GeAs2S2Te2 (Cm)

GeAs2S2Te2 was derived from GeSb2S2Te2 (Cm; itself made from GeSb2Te4 by substitution) by replacing Sb by As.

How was it computed?
The geometry is from r2SCAN (VASP, 500 eV cutoff) under symmetry constraints. Single-point runs followed with the hybrid HSE06 (VASP). Values from PBEsol (GPAW) and the machine-learned potential MACE-MPA-0 follow a separate relaxation.

Computing times, on virtual CPUs of a shared Intel Xeon server
Method | k-points | One run
r2SCAN (VASP) | 5×5×2 | not given
r2SCAN (GPAW) | 5×5×2 | 18 min on 8 CPUs
PBEsol (GPAW) | 5×5×2 | 5.5 min on 2 CPUs
HSE06 (VASP) | 3×3×1 | not given
MACE-MPA-0 | n/a | under 1 s on 1 CPU
One run is the wall time to compute the 14-atom cell from scratch, at fixed geometry with those k-points, plus any analysis of its bands, orbitals and charges, which differs between methods.

A machine-learned potential finds that this structure, once disturbed, distorts and gains at least 26 meV per atom. Spin-orbit coupling is left out of the properties listed below, though the crystal holds Te. The formation energy's elemental references include the S8 molecule.

Where are the atoms?
The crystal is monoclinic (Cm). Its primitive cell in extended XYZ format, in Å:
14
Lattice="6.8396 -2.7812 0.0879 6.8396 2.7812 0.0879 -5.4127 0 10.2472" pbc="T T T"
S -0.945 0 2.598
S -0.414 0 6.048
S 7.852 0 3.841
S 3.901 0 5.243
Ge 0.295 0 0.493
Ge -2.589 0 5.172
As 3.417 0 7.391
As -1.644 0 9.267
As 5.995 0 2.698
As 0.753 0 4.159
Te 5.689 0 8.742
Te 6.627 0 0.091
Te -3.969 0 7.655
Te 2.757 0 1.439

What does the calculation predict?
Property | r2SCAN | HSE06 | PBEsol | MACE-MPA-0
Band gap (eV) | 0.18 | 0.35 | n/a | n/a
Formation energy (eV/atom) | 0.001 | n/a | −0.020 | −0.019
Volume per atom (Å³) | 28.04 | n/a | 25.31 | 29.10

What is known of its stability?
At 0 K, MACE-MPA-0 finds it unstable, with imaginary vibration at the zone centre (down to 178i cm⁻¹).